Relaxed structures: GaAlB3N5

Biaxial strain was applied to GaAlB3N5 in the (0001) plane. Positive strain is tensile. Indices refer to the conventional cell of the ordered crystal (R3m). The atoms and the rest of the lattice relaxed, so that the only stress is the imposed one.

GaAlB3N5 (R3m), relaxed in MS0 (VASP):
{"group": "R3m", "cell": {"a": 2.801, "c": 34.515}, "sites": [["Al", "3a", 0, 0, 0.2054], ["B", "3a", 0, 0, 0.001], ["B", "3a", 0, 0, 0.394], ["B", "3a", 0, 0, 0.6082], ["Ga", "3a", 0, 0, 0.7956], ["N", "3a", 0, 0, 0.0453], ["N", "3a", 0, 0, 0.2598], ["N", "3a", 0, 0, 0.4376], ["N", "3a", 0, 0, 0.6525], ["N", "3a", 0, 0, 0.8505]]}

GaAlB3N5 (R3m), relaxed in r2SCAN+D4 (our DFT code):
{"group": "R3m", "cell": {"a": 2.799, "c": 34.454}, "sites": [["Al", "3a", 0, 0, 0.2054], ["B", "3a", 0, 0, 0.0011], ["B", "3a", 0, 0, 0.3941], ["B", "3a", 0, 0, 0.6082], ["Ga", "3a", 0, 0, 0.7955], ["N", "3a", 0, 0, 0.0454], ["N", "3a", 0, 0, 0.2597], ["N", "3a", 0, 0, 0.4376], ["N", "3a", 0, 0, 0.6525], ["N", "3a", 0, 0, 0.8504]]}

GaAlB3N5 (R3m), relaxed in HSEsol (our DFT code):
{"group": "R3m", "cell": {"a": 2.783, "c": 34.341}, "sites": [["Al", "3a", 0, 0, 0.7944], ["B", "3a", 0, 0, 0.3917], ["B", "3a", 0, 0, 0.6061], ["B", "3a", 0, 0, 0.999], ["Ga", "3a", 0, 0, 0.2046], ["N", "3a", 0, 0, 0.1497], ["N", "3a", 0, 0, 0.3473], ["N", "3a", 0, 0, 0.5625], ["N", "3a", 0, 0, 0.74], ["N", "3a", 0, 0, 0.9546]]}

GaAlB3N5 (R3m), -0.75% biaxial strain in the (0001) plane, relaxed in r2SCAN (our DFT code):
{"group": "R3m", "cell": {"a": 2.786, "c": 34.593}, "sites": [["Al", "3a", 0, 0, 0.2056], ["B", "3a", 0, 0, 0.0011], ["B", "3a", 0, 0, 0.394], ["B", "3a", 0, 0, 0.6083], ["Ga", "3a", 0, 0, 0.7956], ["N", "3a", 0, 0, 0.0453], ["N", "3a", 0, 0, 0.2598], ["N", "3a", 0, 0, 0.4375], ["N", "3a", 0, 0, 0.6525], ["N", "3a", 0, 0, 0.8503]]}

GaAlB3N5 (R3m), -0.75% biaxial strain in the (0001) plane, relaxed in PBEsol (our DFT code):
{"group": "R3m", "cell": {"a": 2.779, "c": 34.65}, "sites": [["Al", "3a", 0, 0, 0.2058], ["B", "3a", 0, 0, 0.0011], ["B", "3a", 0, 0, 0.3938], ["B", "3a", 0, 0, 0.6084], ["Ga", "3a", 0, 0, 0.7956], ["N", "3a", 0, 0, 0.0452], ["N", "3a", 0, 0, 0.2602], ["N", "3a", 0, 0, 0.4371], ["N", "3a", 0, 0, 0.6527], ["N", "3a", 0, 0, 0.8502]]}

GaAlB3N5 (R3m), -0.75% biaxial strain in the (0001) plane, relaxed in MS0 (VASP):
{"group": "R3m", "cell": {"a": 2.78, "c": 34.586}, "sites": [["Al", "3a", 0, 0, 0.2056], ["B", "3a", 0, 0, 0.001], ["B", "3a", 0, 0, 0.3939], ["B", "3a", 0, 0, 0.6083], ["Ga", "3a", 0, 0, 0.7957], ["N", "3a", 0, 0, 0.0453], ["N", "3a", 0, 0, 0.2599], ["N", "3a", 0, 0, 0.4374], ["N", "3a", 0, 0, 0.6526], ["N", "3a", 0, 0, 0.8504]]}

GaAlB3N5 (R3m), -0.75% biaxial strain in the (0001) plane, relaxed in HSEsol (our DFT code):
{"group": "R3m", "cell": {"a": 2.762, "c": 34.411}, "sites": [["Al", "3a", 0, 0, 0.7943], ["B", "3a", 0, 0, 0.3917], ["B", "3a", 0, 0, 0.6062], ["B", "3a", 0, 0, 0.999], ["Ga", "3a", 0, 0, 0.2044], ["N", "3a", 0, 0, 0.1498], ["N", "3a", 0, 0, 0.3473], ["N", "3a", 0, 0, 0.5626], ["N", "3a", 0, 0, 0.74], ["N", "3a", 0, 0, 0.9547]]}

GaAlB3N5 (R3m), -0.75% biaxial strain in the (0001) plane, relaxed in HSE06 (our DFT code):
{"group": "R3m", "cell": {"a": 2.775, "c": 34.541}, "sites": [["Al", "3a", 0, 0, 0.7943], ["B", "3a", 0, 0, 0.3916], ["B", "3a", 0, 0, 0.6062], ["B", "3a", 0, 0, 0.999], ["Ga", "3a", 0, 0, 0.2045], ["N", "3a", 0, 0, 0.1497], ["N", "3a", 0, 0, 0.3474], ["N", "3a", 0, 0, 0.5627], ["N", "3a", 0, 0, 0.74], ["N", "3a", 0, 0, 0.9548]]}

GaAlB3N5 (R3m), +0.75% biaxial strain in the (0001) plane, relaxed in r2SCAN (our DFT code):
{"group": "R3m", "cell": {"a": 2.828, "c": 34.458}, "sites": [["Al", "3a", 0, 0, 0.2053], ["B", "3a", 0, 0, 0.0011], ["B", "3a", 0, 0, 0.3942], ["B", "3a", 0, 0, 0.6082], ["Ga", "3a", 0, 0, 0.7954], ["N", "3a", 0, 0, 0.0454], ["N", "3a", 0, 0, 0.2597], ["N", "3a", 0, 0, 0.4378], ["N", "3a", 0, 0, 0.6525], ["N", "3a", 0, 0, 0.8504]]}

GaAlB3N5 (R3m), +0.75% biaxial strain in the (0001) plane, relaxed in PBEsol (our DFT code):
{"group": "R3m", "cell": {"a": 2.821, "c": 34.507}, "sites": [["Al", "3a", 0, 0, 0.2055], ["B", "3a", 0, 0, 0.0011], ["B", "3a", 0, 0, 0.3939], ["B", "3a", 0, 0, 0.6083], ["Ga", "3a", 0, 0, 0.7954], ["N", "3a", 0, 0, 0.0454], ["N", "3a", 0, 0, 0.2601], ["N", "3a", 0, 0, 0.4375], ["N", "3a", 0, 0, 0.6527], ["N", "3a", 0, 0, 0.8503]]}

GaAlB3N5 (R3m), +0.75% biaxial strain in the (0001) plane, relaxed in MS0 (VASP):
{"group": "R3m", "cell": {"a": 2.822, "c": 34.45}, "sites": [["Al", "3a", 0, 0, 0.2053], ["B", "3a", 0, 0, 0.0011], ["B", "3a", 0, 0, 0.3941], ["B", "3a", 0, 0, 0.6082], ["Ga", "3a", 0, 0, 0.7955], ["N", "3a", 0, 0, 0.0454], ["N", "3a", 0, 0, 0.2598], ["N", "3a", 0, 0, 0.4377], ["N", "3a", 0, 0, 0.6526], ["N", "3a", 0, 0, 0.8505]]}

GaAlB3N5 (R3m), +0.75% biaxial strain in the (0001) plane, relaxed in HSEsol (our DFT code):
{"group": "R3m", "cell": {"a": 2.804, "c": 34.271}, "sites": [["Al", "3a", 0, 0, 0.2054], ["B", "3a", 0, 0, 0.001], ["B", "3a", 0, 0, 0.394], ["B", "3a", 0, 0, 0.6082], ["Ga", "3a", 0, 0, 0.7953], ["N", "3a", 0, 0, 0.0454], ["N", "3a", 0, 0, 0.2599], ["N", "3a", 0, 0, 0.4377], ["N", "3a", 0, 0, 0.6527], ["N", "3a", 0, 0, 0.8503]]}

GaAlB3N5 (R3m), +0.75% biaxial strain in the (0001) plane, relaxed in HSE06 (our DFT code):
{"group": "R3m", "cell": {"a": 2.817, "c": 34.405}, "sites": [["Al", "3a", 0, 0, 0.2054], ["B", "3a", 0, 0, 0.0011], ["B", "3a", 0, 0, 0.394], ["B", "3a", 0, 0, 0.6083], ["Ga", "3a", 0, 0, 0.7953], ["N", "3a", 0, 0, 0.0454], ["N", "3a", 0, 0, 0.2599], ["N", "3a", 0, 0, 0.4376], ["N", "3a", 0, 0, 0.6526], ["N", "3a", 0, 0, 0.8504]]}

GaAlB3N5 (R3m), +1.5% biaxial strain in the (0001) plane, relaxed in r2SCAN (our DFT code):
{"group": "R3m", "cell": {"a": 2.849, "c": 34.392}, "sites": [["Al", "3a", 0, 0, 0.7949], ["B", "3a", 0, 0, 0.3918], ["B", "3a", 0, 0, 0.6057], ["B", "3a", 0, 0, 0.9988], ["Ga", "3a", 0, 0, 0.2047], ["N", "3a", 0, 0, 0.1495], ["N", "3a", 0, 0, 0.3475], ["N", "3a", 0, 0, 0.5621], ["N", "3a", 0, 0, 0.7404], ["N", "3a", 0, 0, 0.9546]]}

GaAlB3N5 (R3m), +1.5% biaxial strain in the (0001) plane, relaxed in PBEsol (our DFT code):
{"group": "R3m", "cell": {"a": 2.842, "c": 34.436}, "sites": [["Al", "3a", 0, 0, 0.7947], ["B", "3a", 0, 0, 0.3917], ["B", "3a", 0, 0, 0.606], ["B", "3a", 0, 0, 0.9989], ["Ga", "3a", 0, 0, 0.2047], ["N", "3a", 0, 0, 0.1496], ["N", "3a", 0, 0, 0.3473], ["N", "3a", 0, 0, 0.5624], ["N", "3a", 0, 0, 0.74], ["N", "3a", 0, 0, 0.9546]]}

GaAlB3N5 (R3m), +1.5% biaxial strain in the (0001) plane, relaxed in MS0 (VASP):
{"group": "R3m", "cell": {"a": 2.843, "c": 34.381}, "sites": [["Al", "3a", 0, 0, 0.2051], ["B", "3a", 0, 0, 0.0011], ["B", "3a", 0, 0, 0.3941], ["B", "3a", 0, 0, 0.6082], ["Ga", "3a", 0, 0, 0.7952], ["N", "3a", 0, 0, 0.0455], ["N", "3a", 0, 0, 0.2597], ["N", "3a", 0, 0, 0.4379], ["N", "3a", 0, 0, 0.6526], ["N", "3a", 0, 0, 0.8505]]}

GaAlB3N5 (R3m), +1.5% biaxial strain in the (0001) plane, relaxed in r2SCAN+D4 (our DFT code):
{"group": "R3m", "cell": {"a": 2.841, "c": 34.319}, "sites": [["Al", "3a", 0, 0, 0.7949], ["B", "3a", 0, 0, 0.3919], ["B", "3a", 0, 0, 0.6058], ["B", "3a", 0, 0, 0.9989], ["Ga", "3a", 0, 0, 0.2047], ["N", "3a", 0, 0, 0.1495], ["N", "3a", 0, 0, 0.3475], ["N", "3a", 0, 0, 0.5621], ["N", "3a", 0, 0, 0.7404], ["N", "3a", 0, 0, 0.9545]]}

GaAlB3N5 (R3m), +1.5% biaxial strain in the (0001) plane, relaxed in HSEsol (our DFT code):
{"group": "R3m", "cell": {"a": 2.825, "c": 34.202}, "sites": [["Al", "3a", 0, 0, 0.2053], ["B", "3a", 0, 0, 0.0011], ["B", "3a", 0, 0, 0.394], ["B", "3a", 0, 0, 0.6082], ["Ga", "3a", 0, 0, 0.7952], ["N", "3a", 0, 0, 0.0455], ["N", "3a", 0, 0, 0.2599], ["N", "3a", 0, 0, 0.4378], ["N", "3a", 0, 0, 0.6527], ["N", "3a", 0, 0, 0.8504]]}

GaAlB3N5 (R3m), +1.5% biaxial strain in the (0001) plane, relaxed in HSE06 (our DFT code):
{"group": "R3m", "cell": {"a": 2.838, "c": 34.337}, "sites": [["Al", "3a", 0, 0, 0.2053], ["B", "3a", 0, 0, 0.0011], ["B", "3a", 0, 0, 0.394], ["B", "3a", 0, 0, 0.6083], ["Ga", "3a", 0, 0, 0.7952], ["N", "3a", 0, 0, 0.0454], ["N", "3a", 0, 0, 0.2599], ["N", "3a", 0, 0, 0.4377], ["N", "3a", 0, 0, 0.6526], ["N", "3a", 0, 0, 0.8505]]}

GaAlB3N5 (R3m), +1.5% biaxial strain in the (0001) plane, relaxed in LDA (SIESTA):
{"group": "R3m", "cell": {"a": 2.825, "c": 34.271}, "sites": [["Al", "3a", 0, 0, 0.7947], ["B", "3a", 0, 0, 0.3921], ["B", "3a", 0, 0, 0.6061], ["B", "3a", 0, 0, 0.9991], ["Ga", "3a", 0, 0, 0.2045], ["N", "3a", 0, 0, 0.1494], ["N", "3a", 0, 0, 0.3474], ["N", "3a", 0, 0, 0.5621], ["N", "3a", 0, 0, 0.7402], ["N", "3a", 0, 0, 0.9545]]}

GaAlB3N5 (R3m), +1.5% biaxial strain in the (0001) plane, other dimensions held, relaxed in r2SCAN (our DFT code):
{"group": "R3m", "cell": {"a": 2.849, "c": 34.526}, "sites": [["Al", "3a", 0, 0, 0.7949], ["B", "3a", 0, 0, 0.3918], ["B", "3a", 0, 0, 0.6057], ["B", "3a", 0, 0, 0.9988], ["Ga", "3a", 0, 0, 0.2047], ["N", "3a", 0, 0, 0.1495], ["N", "3a", 0, 0, 0.3475], ["N", "3a", 0, 0, 0.5621], ["N", "3a", 0, 0, 0.7404], ["N", "3a", 0, 0, 0.9546]]}

GaAlB3N5 (R3m), +1.5% biaxial strain in the (0001) plane, other dimensions held, relaxed in PBEsol (our DFT code):
{"group": "R3m", "cell": {"a": 2.842, "c": 34.578}, "sites": [["Al", "3a", 0, 0, 0.7947], ["B", "3a", 0, 0, 0.3917], ["B", "3a", 0, 0, 0.606], ["B", "3a", 0, 0, 0.9989], ["Ga", "3a", 0, 0, 0.2047], ["N", "3a", 0, 0, 0.1497], ["N", "3a", 0, 0, 0.3473], ["N", "3a", 0, 0, 0.5624], ["N", "3a", 0, 0, 0.74], ["N", "3a", 0, 0, 0.9546]]}

GaAlB3N5 (R3m), +1.5% biaxial strain in the (0001) plane, other dimensions held, relaxed in MS0 (VASP):
{"group": "R3m", "cell": {"a": 2.843, "c": 34.515}, "sites": [["Al", "3a", 0, 0, 0.2051], ["B", "3a", 0, 0, 0.0012], ["B", "3a", 0, 0, 0.3941], ["B", "3a", 0, 0, 0.6083], ["Ga", "3a", 0, 0, 0.7952], ["N", "3a", 0, 0, 0.0454], ["N", "3a", 0, 0, 0.2597], ["N", "3a", 0, 0, 0.4378], ["N", "3a", 0, 0, 0.6526], ["N", "3a", 0, 0, 0.8505]]}

GaAlB3N5 (R3m), +1.5% biaxial strain in the (0001) plane, other dimensions held, relaxed in HSEsol (our DFT code):
{"group": "R3m", "cell": {"a": 2.825, "c": 34.341}, "sites": [["Al", "3a", 0, 0, 0.2053], ["B", "3a", 0, 0, 0.0011], ["B", "3a", 0, 0, 0.3941], ["B", "3a", 0, 0, 0.6083], ["Ga", "3a", 0, 0, 0.7952], ["N", "3a", 0, 0, 0.0455], ["N", "3a", 0, 0, 0.2599], ["N", "3a", 0, 0, 0.4378], ["N", "3a", 0, 0, 0.6527], ["N", "3a", 0, 0, 0.8503]]}

GaAlB3N5 (R3m), +1.5% biaxial strain in the (0001) plane, other dimensions held, relaxed in HSE06 (our DFT code):
{"group": "R3m", "cell": {"a": 2.838, "c": 34.473}, "sites": [["Al", "3a", 0, 0, 0.2053], ["B", "3a", 0, 0, 0.0011], ["B", "3a", 0, 0, 0.394], ["B", "3a", 0, 0, 0.6083], ["Ga", "3a", 0, 0, 0.7952], ["N", "3a", 0, 0, 0.0454], ["N", "3a", 0, 0, 0.2599], ["N", "3a", 0, 0, 0.4377], ["N", "3a", 0, 0, 0.6526], ["N", "3a", 0, 0, 0.8505]]}
